Computed properties of Mg2Pb2Se3Te (P1)

The starting structure is that of PbSe (Fm-3m), with 1/2 of the Pb replaced by Mg and 1/4 of the Se replaced by Te in one ordered arrangement.

How was it computed?
The geometry is from HSE06 (our DFT code, 420 eV cutoff). Single-point runs followed with r2SCAN+SOC (our DFT code) and the hybrid HISS+SOC (our DFT code). Values from r2SCAN (our DFT code) follow a separate relaxation.

Computing times, on virtual CPUs of a shared AMD EPYC server
Method | k-points | One run
HSE06 (our DFT code) | 7×7×4 | 2.5 min on 8 CPUs
HSE06 (VASP) | 4×4×2 | not given
r2SCAN (our DFT code) | 7×7×4 | 2.5 min on 2 CPUs
MS1 (VASP) | 7×7×4 | not given
r2SCAN+SOC (our DFT code) | 7×7×4 | 6.1 min on 4 CPUs
HISS+SOC (our DFT code) | 4×4×2 | 5.9 min on 4 CPUs
One run is the wall time to compute the 8-atom cell from scratch, at fixed geometry with those k-points, plus any analysis of its bands, orbitals and charges, which differs between methods. Semilocal runs correct the energies, forces and stresses of HSE06 (VASP) for a coarse k-mesh, and a single run's time leaves them out.

To within 0.02 Å, the relaxed crystal has the higher symmetry Cm. In a test of crystals so near a higher symmetry, about one in twenty had stopped over 1 meV per atom short of its minimum. HISS is a doubly range-separated hybrid on PBE, with exact exchange only at middle range.

Where are the atoms?
The crystal is triclinic (P1). Its primitive cell in POSCAR format:
Mg2Pb2Se3Te
1.0
6.9274 -2.0841 -0.0113
6.927 2.0829 -0.0112
-1.271 0.0002 7.4565
Mg Se Te Pb
2 3 1 2
Direct
0.2486 0.2495 0.7578
0.5008 0.5005 0.5573
0.3658 0.3658 0.0783
0.6378 0.6382 0.8484
0.8783 0.8774 0.6156
0.1128 0.1126 0.4021
0.0017 0.0019 0.9936
0.7543 0.7542 0.2469

What does the calculation predict?
Property | Method and value
Band gap (eV) | HSE06 gives 1.55, r2SCAN gives 1.40, r2SCAN+SOC gives 0.88, HISS+SOC gives 1.15
Formation energy (eV/atom) | HSE06 gives −0.865, r2SCAN gives −0.920
Volume per atom (Å³) | HSE06 gives 26.90, r2SCAN gives 27.03
Harmonic-mean hole mass (m_e) | r2SCAN gives 0.38, r2SCAN+SOC gives 0.31

In HSE06 the gap is indirect.

What is known of its stability?
At 0 K, PBEsol in our DFT code finds no imaginary vibration at the zone centre.